Relaxed structures: Sc2CdS4

In Sc2CdS4, one Cd atom in 4 was replaced by Ca, Cu or Zn. All runs used one cell of 28 atoms, in which the atoms and the lattice relaxed.

Sc2CdS4 (I41/amd), relaxed in PBEsol (Quantum ESPRESSO):
{"group": "I4_1/amd", "origin": 2, "cell": {"a": 7.549, "c": 10.663}, "sites": [["Cd", "4b", 0, 0.25, 0.375], ["S", "16h", 0, 0.0207, 0.7602], ["Sc", "8c", 0, 0, 0]]}

Ca substituting for Cd in Sc2CdS4 (I41/amd), 1 in 4, relaxed in PBEsol (Quantum ESPRESSO):
{"group": "P-4m2", "cell": {"a": 7.583, "c": 10.747}, "sites": [["Ca", "1a", 0, 0, 0], ["Cd", "1c", 0.5, 0.5, 0.5], ["Cd", "2g", 0, 0.5, 0.2507], ["S", "4j", 0, 0.2283, 0.3843], ["S", "4j", 0, 0.279, 0.8574], ["S", "4k", 0.2303, 0.5, 0.6331], ["S", "4k", 0.2689, 0.5, 0.1132], ["Sc", "4j", 0, 0.2521, 0.6222], ["Sc", "4k", 0.2513, 0.5, 0.8717]]}

Cu substituting for Cd in Sc2CdS4 (I41/amd), 1 in 4, relaxed in PBEsol (Quantum ESPRESSO):
{"group": "P-4m2", "cell": {"a": 7.45, "c": 10.63}, "sites": [["Cd", "1c", 0.5, 0.5, 0.5], ["Cd", "2g", 0, 0.5, 0.2488], ["Cu", "1a", 0, 0, 0], ["S", "4j", 0, 0.2334, 0.389], ["S", "4j", 0, 0.2538, 0.874], ["S", "4k", 0.2305, 0.5, 0.6391], ["S", "4k", 0.2727, 0.5, 0.1161], ["Sc", "4j", 0, 0.2474, 0.6313], ["Sc", "4k", 0.2431, 0.5, 0.8784]]}

Zn substituting for Cd in Sc2CdS4 (I41/amd), 1 in 4, relaxed in PBEsol (Quantum ESPRESSO):
{"group": "P-4m2", "cell": {"a": 7.498, "c": 10.601}, "sites": [["Cd", "1c", 0.5, 0.5, 0.5], ["Cd", "2g", 0, 0.5, 0.2498], ["S", "4j", 0, 0.2312, 0.3872], ["S", "4j", 0, 0.2585, 0.8729], ["S", "4k", 0.229, 0.5, 0.6378], ["S", "4k", 0.2725, 0.5, 0.1166], ["Sc", "4j", 0, 0.2478, 0.629], ["Sc", "4k", 0.2466, 0.5, 0.8783], ["Zn", "1a", 0, 0, 0]]}
